Relaxed structures: TiSi

Films of TiSi with (100) faces were cut to different thicknesses. Each has the bulk's composition, and bare surfaces. The in-plane lattice was held at the bulk's, and all atoms relaxed.

The (100) surface of TiSi (Pnma), 6.5 Å film, relaxed in PBEsol (Quantum ESPRESSO):
8
Lattice="3.6205 0 0 0 4.9622 0 0 0 18.5036" pbc="T T F"
Ti 0.905 0.587 6.851
Si 0.905 3.128 7.152
Si 2.715 1.838 7.954
Ti 2.715 4.371 8.767
Ti 0.905 1.89 9.736
Si 0.905 4.319 10.549
Si 2.715 0.647 11.351
Ti 2.715 3.068 11.652

The (100) surface of TiSi (Pnma), 9.7 Å film, relaxed in PBEsol (Quantum ESPRESSO):
12
Lattice="3.6205 0 0 0 4.9622 0 0 0 21.7314" pbc="T T F"
Ti 0.905 0.553 6.831
Si 0.905 3.093 7.158
Si 2.715 1.784 7.939
Ti 2.715 4.334 8.769
Ti 0.905 1.839 9.726
Si 0.905 4.25 10.576
Si 2.715 0.712 11.155
Ti 2.715 3.123 12.006
Ti 0.905 0.628 12.963
Si 0.905 3.178 13.793
Si 2.715 1.869 14.574
Ti 2.715 4.409 14.9

The (100) surface of TiSi (Pnma), 12.9 Å film, relaxed in PBEsol (Quantum ESPRESSO):
16
Lattice="3.6205 0 0 0 4.9622 0 0 0 24.9593" pbc="T T F"
Ti 0.905 0.577 6.835
Si 0.905 3.121 7.167
Si 2.715 1.81 7.939
Ti 2.715 4.361 8.766
Ti 0.905 1.852 9.733
Si 0.905 4.26 10.571
Si 2.715 0.734 11.154
Ti 2.715 3.135 11.998
Ti 0.905 0.654 12.962
Si 0.905 3.215 13.805
Si 2.715 1.779 14.388
Ti 2.715 4.333 15.226
Ti 0.905 1.88 16.193
Si 0.905 4.291 17.02
Si 2.715 0.639 17.792
Ti 2.715 3.058 18.124
